Relaxed structures: Sc3Cu2Al

One point defect at a time was put into Sc3Cu2Al: Sc vacancy (8-fold site); Al-on-Sc antisite (8-fold site); Al-on-Cu antisite. The perfect cell has 24 atoms. Its lattice was held, and the atoms relaxed.

A neutral Sc vacancy (8-fold site) in Sc3Cu2Al (P4/mmm), 24-atom cell, relaxed in r2SCAN:
{"group": "I4mm", "cell": {"a": 6.521, "c": 20.071}, "sites": [["Al", "8c", 0.2122, 0.2122, 0.7536], ["Cu", "8c", 0.2094, 0.2094, 0.4113], ["Cu", "8c", 0.2208, 0.2208, 0.0777], ["Sc", "2a", 0, 0, 0.168], ["Sc", "2a", 0, 0, 0.322], ["Sc", "2a", 0, 0, 0.4987], ["Sc", "2a", 0, 0, 0.6432], ["Sc", "2a", 0, 0, 0.8841], ["Sc", "4b", 0, 0.5, 0.1608], ["Sc", "4b", 0, 0.5, 0.3409], ["Sc", "4b", 0, 0.5, 0.497]]}

A neutral Sc vacancy (8-fold site) in Sc3Cu2Al (P4/mmm), 24-atom cell, relaxed in PBEsol:
{"group": "I4mm", "cell": {"a": 6.453, "c": 19.981}, "sites": [["Al", "8c", 0.2136, 0.2136, 0.7534], ["Cu", "8c", 0.2085, 0.2085, 0.4121], ["Cu", "8c", 0.218, 0.218, 0.0762], ["Sc", "2a", 0, 0, 0.168], ["Sc", "2a", 0, 0, 0.3219], ["Sc", "2a", 0, 0, 0.5003], ["Sc", "2a", 0, 0, 0.6435], ["Sc", "2a", 0, 0, 0.8873], ["Sc", "4b", 0, 0.5, 0.1602], ["Sc", "4b", 0, 0.5, 0.3409], ["Sc", "4b", 0, 0.5, 0.4968]]}

A neutral Al-on-Sc antisite (8-fold site) in Sc3Cu2Al (P4/mmm), 24-atom cell, relaxed in r2SCAN:
{"group": "I4/mmm", "cell": {"a": 6.521, "c": 20.071}, "sites": [["Al", "2a", 0, 0, 0], ["Al", "8f", 0.25, 0.25, 0.25], ["Cu", "16m", 0.2432, 0.2432, 0.0783], ["Sc", "2b", 0, 0, 0.5], ["Sc", "4c", 0, 0.5, 0], ["Sc", "4e", 0, 0, 0.1566], ["Sc", "4e", 0, 0, 0.3448], ["Sc", "8g", 0, 0.5, 0.1594]]}

A neutral Al-on-Sc antisite (8-fold site) in Sc3Cu2Al (P4/mmm), 24-atom cell, relaxed in PBEsol:
{"group": "I4/mmm", "cell": {"a": 6.453, "c": 19.981}, "sites": [["Al", "2a", 0, 0, 0], ["Al", "8f", 0.25, 0.25, 0.25], ["Cu", "16m", 0.2452, 0.2452, 0.0783], ["Sc", "2b", 0, 0, 0.5], ["Sc", "4c", 0, 0.5, 0], ["Sc", "4e", 0, 0, 0.1566], ["Sc", "4e", 0, 0, 0.3445], ["Sc", "8g", 0, 0.5, 0.1593]]}

A neutral Al-on-Cu antisite in Sc3Cu2Al (P4/mmm), 24-atom cell, relaxed in r2SCAN:
{"group": "I4mm", "cell": {"a": 6.521, "c": 20.071}, "sites": [["Al", "2a", 0, 0, 0.3253], ["Al", "2a", 0, 0, 0.5033], ["Al", "2a", 0, 0, 0.9981], ["Al", "4b", 0, 0.5, 0.0004], ["Cu", "2a", 0, 0, 0.1791], ["Cu", "2a", 0, 0, 0.6591], ["Cu", "2a", 0, 0, 0.8382], ["Cu", "4b", 0, 0.5, 0.1659], ["Cu", "4b", 0, 0.5, 0.3331], ["Sc", "8c", 0.2403, 0.2403, 0.7482], ["Sc", "8c", 0.2456, 0.2456, 0.0901], ["Sc", "8c", 0.2499, 0.2499, 0.9111]]}

A neutral Al-on-Cu antisite in Sc3Cu2Al (P4/mmm), 24-atom cell, relaxed in PBEsol:
{"group": "I4mm", "cell": {"a": 6.453, "c": 19.981}, "sites": [["Al", "2a", 0, 0, 0.3257], ["Al", "2a", 0, 0, 0.5028], ["Al", "2a", 0, 0, 0.9986], ["Al", "4b", 0, 0.5, 0.0004], ["Cu", "2a", 0, 0, 0.1789], ["Cu", "2a", 0, 0, 0.6602], ["Cu", "2a", 0, 0, 0.837], ["Cu", "4b", 0, 0.5, 0.1666], ["Cu", "4b", 0, 0.5, 0.3324], ["Sc", "8c", 0.2407, 0.2407, 0.7483], ["Sc", "8c", 0.2459, 0.2459, 0.0903], ["Sc", "8c", 0.2494, 0.2494, 0.911]]}
